Relaxed structures: FeCo2NiB4

One point defect at a time was put into FeCo2NiB4: B vacancy (next to 2 B, 3 Co, 2 Fe and 2 Ni); B vacancy (next to 2 B, 4 Co and 3 Ni); N interstitial. The perfect cell has 24 atoms. Its lattice was held, and the atoms relaxed.

FeCo2NiB4 (Amm2), spin-polarized, relaxed in r2SCAN (VASP):
{"group": "Amm2", "cell": {"a": 5.991, "b": 2.873, "c": 7.214}, "sites": [["B", "2a", 0, 0, 0.5722], ["B", "2b", 0.5, 0, 0.5747], ["B", "4c", 0.254, 0, 0.429], ["Co", "4c", 0.2417, 0, 0.1391], ["Fe", "2b", 0.5, 0, 0.8602], ["Ni", "2a", 0, 0, 0.8567]]}

A neutral B vacancy (next to 2 B, 3 Co, 2 Fe and 2 Ni) in FeCo2NiB4 (Amm2), 24-atom cell, spin-polarized, relaxed in r2SCAN (VASP) (doubtful):
23
Lattice="3.6071 0 4.3089 -3.6071 0 4.3089 0 -5.991 0" pbc="T T T"
B -0.53 -5.98 1.448
B -0.546 -3.003 1.433
B 0.506 -1.519 1.443
B 0.502 -4.473 1.485
Fe 1.015 -2.976 2.867
Co -0.999 -1.454 2.881
Ni 1.018 -0.008 2.879
Co -1.025 -4.526 2.951
B -0.505 -5.984 4.309
Co 2.664 -4.539 4.309
Fe -2.585 -2.99 4.309
B -0.515 -3.026 4.309
B 0.519 -1.523 4.309
Co 2.598 -1.455 4.309
Ni -2.579 -0.031 4.309
Co -1.025 -4.526 5.667
Co -0.999 -1.454 5.737
Ni 1.018 -0.008 5.739
Fe 1.015 -2.976 5.751
B 0.502 -4.473 7.133
B -0.53 -5.98 7.17
B -0.546 -3.003 7.185
B 0.506 -1.519 7.175

A neutral B vacancy (next to 2 B, 3 Co, 2 Fe and 2 Ni) in FeCo2NiB4 (Amm2), 24-atom cell, spin-polarized, relaxed in PBEsol (VASP):
23
Lattice="3.594 0 4.2415 -3.594 0 4.2415 0 -6.0324 0" pbc="T T T"
B -0.526 -6.014 1.429
B -0.551 -3.025 1.417
B 0.52 -1.541 1.435
B 0.514 -4.498 1.458
Ni 1.017 -6.027 2.846
Fe 0.992 -3.01 2.828
Co -0.997 -1.461 2.829
Co -1.013 -4.566 2.907
B -0.504 -6.021 4.241
Co 2.655 -4.573 4.241
Fe -2.605 -3.005 4.241
B -0.528 -3.046 4.241
B 0.525 -1.546 4.241
Co 2.595 -1.456 4.241
Ni -2.568 -0.029 4.241
Ni 1.017 -6.027 5.637
Co -1.013 -4.566 5.576
Fe 0.992 -3.01 5.655
Co -0.997 -1.461 5.654
B 0.514 -4.498 7.024
B 0.52 -1.541 7.048
B -0.526 -6.014 7.054
B -0.551 -3.025 7.066

A neutral B vacancy (next to 2 B, 4 Co and 3 Ni) in FeCo2NiB4 (Amm2), 24-atom cell, spin-polarized, relaxed in r2SCAN (VASP) (doubtful):
{"group": "Amm2", "cell": {"a": 5.991, "b": 8.618, "c": 7.214}, "sites": [["B", "2b", 0.5, 0, 0.4271], ["B", "4c", 0.2479, 0, 0.5714], ["B", "4d", 0, 0.1706, 0.9277], ["B", "4e", 0.5, 0.1668, 0.9268], ["B", "8f", 0.2515, 0.1666, 0.072], ["Co", "4c", 0.2442, 0, 0.8592], ["Co", "8f", 0.2466, 0.1654, 0.3602], ["Fe", "2b", 0.5, 0, 0.1408], ["Fe", "4e", 0.5, 0.1656, 0.6412], ["Ni", "2a", 0, 0, 0.1382], ["Ni", "4d", 0, 0.1645, 0.6422]]}

A neutral B vacancy (next to 2 B, 4 Co and 3 Ni) in FeCo2NiB4 (Amm2), 24-atom cell, spin-polarized, relaxed in PBEsol (VASP):
{"group": "Amm2", "cell": {"a": 6.032, "b": 8.483, "c": 7.188}, "sites": [["B", "2b", 0.5, 0, 0.4231], ["B", "4c", 0.2508, 0, 0.5702], ["B", "4d", 0, 0.172, 0.9271], ["B", "4e", 0.5, 0.1691, 0.9245], ["B", "8f", 0.2526, 0.1674, 0.0734], ["Co", "4c", 0.2431, 0, 0.8618], ["Co", "8f", 0.2451, 0.1662, 0.3621], ["Fe", "2b", 0.5, 0, 0.1385], ["Fe", "4e", 0.5, 0.1655, 0.639], ["Ni", "2a", 0, 0, 0.1399], ["Ni", "4d", 0, 0.1613, 0.6417]]}

A neutral N interstitial in FeCo2NiB4 (Amm2), 24-atom cell, spin-polarized, relaxed in r2SCAN (VASP):
{"group": "Amm2", "cell": {"a": 5.991, "b": 8.618, "c": 7.214}, "sites": [["B", "2a", 0, 0, 0.4237], ["B", "2b", 0.5, 0, 0.4191], ["B", "4c", 0.2463, 0, 0.5548], ["B", "4d", 0, 0.1745, 0.9263], ["B", "4e", 0.5, 0.1727, 0.9269], ["B", "8f", 0.2479, 0.1717, 0.0724], ["Co", "4c", 0.2008, 0, 0.8588], ["Co", "8f", 0.2474, 0.1691, 0.3543], ["Fe", "2b", 0.5, 0, 0.1354], ["Fe", "4e", 0.5, 0.1596, 0.6404], ["N", "2b", 0.5, 0, 0.8427], ["Ni", "2a", 0, 0, 0.1512], ["Ni", "4d", 0, 0.1688, 0.6375]]}

A neutral N interstitial in FeCo2NiB4 (Amm2), 24-atom cell, spin-polarized, relaxed in PBEsol (VASP):
{"group": "Amm2", "cell": {"a": 6.032, "b": 8.483, "c": 7.188}, "sites": [["B", "2a", 0, 0, 0.4246], ["B", "2b", 0.5, 0, 0.4286], ["B", "4c", 0.2492, 0, 0.5602], ["B", "4d", 0, 0.1735, 0.9237], ["B", "4e", 0.5, 0.1731, 0.921], ["B", "8f", 0.2467, 0.1704, 0.0735], ["Co", "4c", 0.2035, 0, 0.8497], ["Co", "8f", 0.2477, 0.167, 0.3563], ["Fe", "2b", 0.5, 0, 0.1361], ["Fe", "4e", 0.5, 0.1752, 0.6374], ["N", "2b", 0.5, 0, 0.8554], ["Ni", "2a", 0, 0, 0.1476], ["Ni", "4d", 0, 0.1704, 0.6364]]}
